Relaxed structures: Ba2GaSe

Films of Ba2GaSe with (001) faces were cut to different thicknesses. Each has the bulk's composition, and bare surfaces. Indices refer to the conventional cell of the ordered crystal (Cmcm). The in-plane lattice was held at the bulk's, and all atoms relaxed.

Ba2GaSe (Cmcm), relaxed in PBEsol (VASP):
{"group": "Cmcm", "cell": {"a": 4.682, "b": 26.921, "c": 4.5}, "sites": [["Ba", "4c", 0, 0.0696, 0.75], ["Ba", "4c", 0, 0.311, 0.75], ["Ga", "4c", 0, 0.4744, 0.75], ["Se", "4c", 0, 0.1912, 0.75]]}

The (001) surface of Ba2GaSe (Cmcm), 4.5 Å film, relaxed in r2SCAN (VASP):
8
Lattice="13.9249 -0.0133 0 -0.8143 4.7052 0 0 0 15.2658" pbc="T T F"
Ba 1.855 0.321 6.337
Se 5.188 0.898 6.591
Ba 8.435 1.46 6.748
Ga 12.591 2.179 6.92
Ga 0.519 2.513 8.345
Ba 4.676 3.232 8.517
Se 7.923 3.794 8.675
Ba 11.256 4.371 8.928

The (001) surface of Ba2GaSe (Cmcm), 4.5 Å film, relaxed in PBEsol (VASP):
8
Lattice="13.6614 -0.0112 0 -0.7983 4.6126 0 0 0 15.2658" pbc="T T F"
Ba 1.854 0.321 6.302
Se 5.099 0.882 6.594
Ba 8.294 1.435 6.739
Ga 12.31 2.13 6.911
Ga 0.553 2.471 8.355
Ba 4.57 3.166 8.527
Se 7.765 3.719 8.672
Ba 11.009 4.281 8.964

The (001) surface of Ba2GaSe (Cmcm), 6.8 Å film, relaxed in r2SCAN (VASP):
12
Lattice="13.9249 -0.0133 0 -0.8143 4.7052 0 0 0 17.5315" pbc="T T F"
Ba 1.945 0.337 6.401
Se 5.065 0.877 6.485
Ba 8.007 1.386 6.499
Ga 13.103 2.268 7.419
Ga 1.233 2.636 8.766
Ba 4.537 3.208 8.766
Se 7.792 3.772 8.766
Ba 10.914 4.312 8.766
Ga 13.103 2.268 10.113
Se 5.065 0.877 11.046
Ba 8.007 1.386 11.033
Ba 1.945 0.337 11.13

The (001) surface of Ba2GaSe (Cmcm), 6.8 Å film, relaxed in PBEsol (VASP):
12
Lattice="13.6614 -0.0112 0 -0.7983 4.6126 0 0 0 17.5315" pbc="T T F"
Ba 1.906 0.33 6.397
Se 4.999 0.865 6.524
Ba 7.927 1.372 6.575
Ga 12.806 2.216 7.218
Ga 1.053 2.558 8.766
Ba 4.418 3.14 8.766
Se 7.649 3.699 8.766
Ba 10.796 4.244 8.766
Ga 12.806 2.216 10.314
Se 4.999 0.865 11.008
Ba 7.927 1.372 10.956
Ba 1.906 0.33 11.135

The (001) surface of Ba2GaSe (Cmcm), 9.1 Å film, relaxed in r2SCAN (VASP):
16
Lattice="13.9249 -0.0133 0 -0.8143 4.7052 0 0 0 19.7973" pbc="T T F"
Ba 2.035 0.352 6.179
Se 5.323 0.921 6.493
Ba 8.421 1.457 6.643
Ga 12.82 2.219 6.798
Ga 0.756 2.554 8.299
Ba 4.67 3.231 8.583
Se 8.036 3.814 8.691
Ba 11.367 4.39 9.009
Ba 1.744 0.302 10.788
Se 5.074 0.878 11.106
Ba 8.441 1.461 11.214
Ga 12.355 2.138 11.498
Ga 0.29 2.473 12.999
Ba 4.69 3.235 13.155
Se 7.788 3.771 13.304
Ba 11.076 4.34 13.618

The (001) surface of Ba2GaSe (Cmcm), 9.1 Å film, relaxed in PBEsol (VASP):
16
Lattice="13.6614 -0.0112 0 -0.7983 4.6126 0 0 0 19.7973" pbc="T T F"
Ba 1.913 0.331 6.32
Se 5.141 0.89 6.573
Ba 8.205 1.42 6.644
Ga 12.494 2.162 6.811
Ga 0.621 2.483 8.47
Ba 4.555 3.164 8.652
Se 7.821 3.729 8.677
Ba 11.082 4.293 8.995
Ba 1.782 0.308 10.803
Se 5.042 0.873 11.121
Ba 8.309 1.438 11.146
Ga 12.242 2.119 11.327
Ga 0.37 2.439 12.986
Ba 4.658 3.182 13.154
Se 7.722 3.712 13.225
Ba 10.95 4.27 13.477
